Relaxed structures: Ti3Ta2Si3

One point defect at a time was put into Ti3Ta2Si3: Si vacancy (site 3 of 3); Ti-on-Ta antisite (15-fold site). The perfect cell has 32 atoms. Its lattice was held, and the atoms relaxed.

Ti3Ta2Si3 (Ama2), relaxed in PBEsol:
{"group": "Ama2", "cell": {"a": 5.134, "b": 7.45, "c": 12.878}, "sites": [["Si", "4b", 0.25, 0.1066, 0.5039], ["Si", "4b", 0.25, 0.1957, 0.8019], ["Si", "4b", 0.25, 0.1987, 0.1935], ["Ta", "4a", 0, 0, 0.3336], ["Ta", "4b", 0.25, 0.3742, 0.3752], ["Ti", "4a", 0, 0, 0.6682], ["Ti", "4b", 0.25, 0.2496, 0.9988], ["Ti", "4b", 0.25, 0.3768, 0.6248]]}

A neutral Si vacancy (site 3 of 3) in Ti3Ta2Si3 (Ama2), 32-atom cell, relaxed in PBEsol:
31
Lattice="0 -7.4499 0 5.134 3.725 6.4392 -5.134 3.725 6.4392" pbc="T T T"
Ta 1.165 -6.558 1.531
Ta -1.283 -0.969 1.647
Ta 0.002 -3.721 2.135
Si 1.338 -1.469 2.545
Si -1.283 1.456 2.563
Si -1.283 -2.267 3.996
Si 1.257 2.25 3.95
Ti 2.579 0.095 4.183
Ti -2.577 -0.019 4.283
Ti 0.01 -0.019 4.283
Ti 1.283 -2.791 4.827
Ti -1.283 2.77 4.844
Ti 3.85 -4.521 4.94
Ti 3.85 -1.824 6.443
Si -3.868 -0.793 6.38
Si 1.301 -0.793 6.38
Si -1.283 0.768 6.436
Si 3.85 0.817 6.361
Ti -1.283 -1.926 6.549
Ti -3.831 1.842 6.462
Ti 1.264 1.842 6.462
Ta 1.402 -2.833 7.971
Ta -1.283 2.86 8.021
Ta -2.564 -0.089 8.625
Ta -0.003 -0.089 8.625
Ta 2.565 0.004 8.574
Si 1.229 2.256 8.984
Si -1.283 1.535 10.348
Si 1.31 5.975 10.39
Ti -0.012 3.82 10.622
Ti 1.284 0.933 11.266

A neutral Ti-on-Ta antisite (15-fold site) in Ti3Ta2Si3 (Ama2), 32-atom cell, relaxed in PBEsol:
32
Lattice="0 -7.4499 0 5.134 3.725 6.4392 -5.134 3.725 6.4392" pbc="T T T"
Ta -0.001 -3.728 2.144
Si 1.288 -1.455 2.547
Si -1.283 1.429 2.526
Si -1.283 -2.245 3.945
Si 1.288 2.247 3.951
Ti -2.569 0.002 4.274
Ti 0.002 0.002 4.274
Ti 2.57 0 4.283
Ti -1.283 -4.658 4.818
Ti -3.852 -2.805 4.831
Ti 1.285 -2.805 4.831
Ti 3.85 -1.846 6.444
Si -3.843 -0.796 6.389
Si 1.276 -0.796 6.389
Si -1.283 0.79 6.388
Si 3.85 0.822 6.406
Ti -1.283 -1.868 6.461
Ti -3.846 1.86 6.456
Ti 1.279 1.86 6.456
Ta -1.283 2.79 8.041
Ti 3.85 2.781 8.046
Ta -3.838 -2.784 8.051
Ta 1.271 -2.784 8.051
Ta -2.566 -0.002 8.585
Ta -0.001 -0.002 8.585
Ta 2.568 -0.003 8.583
Si 1.279 2.27 8.986
Si -1.283 5.181 8.996
Si -1.283 1.484 10.383
Si 1.279 5.972 10.39
Ti -0.003 3.725 10.722
Ti -1.283 -0.913 11.264

A neutral Ti-on-Ta antisite (15-fold site) in Ti3Ta2Si3 (Ama2), 32-atom cell, relaxed in r2SCAN:
32
Lattice="0 -7.4828 0 5.1621 3.7414 6.4757 -5.1621 3.7414 6.4757" pbc="T T T"
Ti -1.291 -0.948 1.62
Ta 0 -3.743 2.155
Si -1.291 1.438 2.538
Si 1.299 -1.462 2.557
Si -1.291 -2.259 3.968
Si 1.296 2.26 3.971
Ti -2.583 0.001 4.3
Ti 0.002 0.001 4.3
Ti 2.584 0 4.309
Ti -1.291 -4.684 4.842
Ti 1.293 -2.812 4.853
Si -3.863 -0.803 6.431
Si 1.282 -0.803 6.431
Si -1.291 0.796 6.43
Si 3.872 0.827 6.447
Ti -1.291 -1.875 6.495
Ti 3.872 -1.854 6.476
Ti -3.867 1.866 6.489
Ti 1.286 1.866 6.489
Ta -3.859 -2.794 8.104
Ta 1.277 -2.794 8.104
Ta -1.291 2.803 8.089
Ta -2.579 -0.002 8.633
Ta -0.002 -0.002 8.633
Ta 2.581 -0.002 8.631
Si 1.282 2.28 9.033
Si -1.291 5.204 9.044
Si -1.291 1.488 10.439
Si 1.285 6.001 10.447
Ti -0.003 3.742 10.785
Ti -1.291 -0.921 11.322
Ti 1.288 0.929 11.329
